Relaxed structures: Co2HfSi2

A uniaxial stress strained Co2HfSi2 along [110]. Positive strain is tensile. The atoms and the rest of the lattice relaxed, so that the only stress is the imposed one.

Co2HfSi2 (I4/mmm), +1% uniaxial strain along [110], relaxed in r2SCAN:
{"group": "Fmmm", "cell": {"a": 5.223, "b": 5.282, "c": 9.524}, "sites": [["Co", "8f", 0.25, 0.25, 0.25], ["Hf", "4a", 0, 0, 0], ["Si", "8i", 0, 0, 0.378]]}

Co2HfSi2 (I4/mmm), +1% uniaxial strain along [110], relaxed in PBEsol:
{"group": "Fmmm", "cell": {"a": 5.212, "b": 5.269, "c": 9.499}, "sites": [["Co", "8f", 0.25, 0.25, 0.25], ["Hf", "4a", 0, 0, 0], ["Si", "8i", 0, 0, 0.3782]]}

Co2HfSi2 (I4/mmm), +2% uniaxial strain along [110], relaxed in r2SCAN:
{"group": "Fmmm", "cell": {"a": 5.217, "b": 5.334, "c": 9.493}, "sites": [["Co", "8f", 0.25, 0.25, 0.25], ["Hf", "4a", 0, 0, 0], ["Si", "8i", 0, 0, 0.3777]]}

Co2HfSi2 (I4/mmm), +2% uniaxial strain along [110], relaxed in PBEsol:
{"group": "Fmmm", "cell": {"a": 5.207, "b": 5.321, "c": 9.462}, "sites": [["Co", "8f", 0.25, 0.25, 0.25], ["Hf", "4a", 0, 0, 0], ["Si", "8i", 0, 0, 0.3778]]}

Co2HfSi2 (I4/mmm), +3% uniaxial strain along [110], relaxed in r2SCAN:
{"group": "Fmmm", "cell": {"a": 5.212, "b": 5.387, "c": 9.458}, "sites": [["Co", "8f", 0.25, 0.25, 0.25], ["Hf", "4a", 0, 0, 0], ["Si", "8i", 0, 0, 0.3773]]}

Co2HfSi2 (I4/mmm), +3% uniaxial strain along [110], relaxed in PBEsol:
{"group": "Fmmm", "cell": {"a": 5.203, "b": 5.373, "c": 9.424}, "sites": [["Co", "8f", 0.25, 0.25, 0.25], ["Hf", "4a", 0, 0, 0], ["Si", "8i", 0, 0, 0.3773]]}

Co2HfSi2 (I4/mmm), +3% uniaxial strain along [110], other dimensions held, relaxed in r2SCAN:
{"group": "Fmmm", "cell": {"a": 5.23, "b": 5.387, "c": 9.555}, "sites": [["Co", "8f", 0.25, 0.25, 0.25], ["Hf", "4a", 0, 0, 0], ["Si", "8i", 0, 0, 0.3774]]}

Co2HfSi2 (I4/mmm), +3% uniaxial strain along [110], other dimensions held, relaxed in PBEsol:
{"group": "Fmmm", "cell": {"a": 5.217, "b": 5.373, "c": 9.534}, "sites": [["Co", "8f", 0.25, 0.25, 0.25], ["Hf", "4a", 0, 0, 0], ["Si", "8i", 0, 0, 0.3775]]}
